Computed properties of Sr2HgO2Cl2 (C2/m)

The starting structure is a calculated one, made by putting other elements into a structure from the Materials Project or the Crystallography Open Database and relaxing it with the learned potential PET-OMat.

Method
r2SCAN: meta-GGA DFT (our DFT code), gave the structure
HSE06: hybrid DFT (our DFT code), at the r2SCAN geometry
PBEsol: plane-wave DFT (our DFT code), relaxed for itself

Computing times, on virtual CPUs of a shared AMD EPYC server
Method | k-points | One run
r2SCAN (our DFT code) | 7×7×4 | 48 s on 1 CPU
PBEsol (our DFT code) | 7×7×4 | 32 s on 1 CPU
LAK (VASP) | 7×7×4 | not given
TASK (VASP) | 7×7×4 | not given
B3PW91 (VASP) | 4×4×2 | not given
HSE06 (our DFT code) | 4×4×2 | 48 s on 1 CPU
HSE06+BSE (VASP) | 7×7×4 | not given
One run is the wall time to compute the 7-atom cell from scratch, at fixed geometry with those k-points, plus any analysis of its bands, orbitals and charges, which differs between methods. The time of a method with +BSE in its name includes its semilocal bands and screening, but not the run whose gap it borrows.

Spin-orbit coupling is left out of the properties listed below, though the crystal holds Hg.

Structure
The crystal is monoclinic (C2/m). Its primitive cell in extended XYZ format, in Å:
7
Lattice="-1.987 -5.958 -0.0579 1.987 -5.958 -0.0579 0 3.9495 6.5703" pbc="T T T"
O 0 -1.944 0.41
O 0 -6.022 6.044
Cl 0 -2.506 4.002
Cl 0 -5.46 2.453
Sr 0 0.652 4.914
Sr 0 -8.619 1.541
Hg 0 0 0

Properties
Property | Method and value
Band gap (eV) | r2SCAN gives 3.94, HSE06 gives 4.97, PBEsol gives 3.42
Formation energy (eV/atom) | r2SCAN gives −2.310, PBEsol gives −2.129
Volume per atom (Å³) | r2SCAN gives 22.09, PBEsol gives 21.57
Harmonic-mean electron mass (m_e) | r2SCAN gives 0.580, PBEsol gives 0.552

In r2SCAN the gap is indirect; the valence edge is mainly O p. TASK in the program VASP disagrees on the harmonic-mean electron mass, giving 0.807 m_e. The machine-learned potential MACE-MPA-0 has no result, as it relaxes the parent to another structure. Excitons were added by the Bethe-Salpeter equation (HSE06+BSE, in VASP), on PBEsol bands moved rigidly to the gap of HSE06. In tests, such excitons' binding energies lay up to 35% above those of published calculations. The ions are held still. In a polar crystal their screening weakens the real binding, at times severalfold if it is well under 1 eV. The equation's k-mesh and limited bands can put its refractive index 5% off, or 10% near the absorption edge. HSE06's gap is often 1 to 3 eV too narrow in a wide-gap crystal, and about 1 eV in a thin film, which puts the excitons too low by as much, and an index up to 15% too high. In HSE06+BSE, the lowest direct exciton's binding energy is 1.41 eV, the lowest bright exciton's energy is 4.60 eV and the mean refractive index at 589 nm is 1.98. The binding energy counts from the smallest direct gap, and that exciton is dark or weak.

Stability
At 0 K, r2SCAN finds no imaginary vibration at the zone centre, though PBEsol finds almost no stiffness against one strain.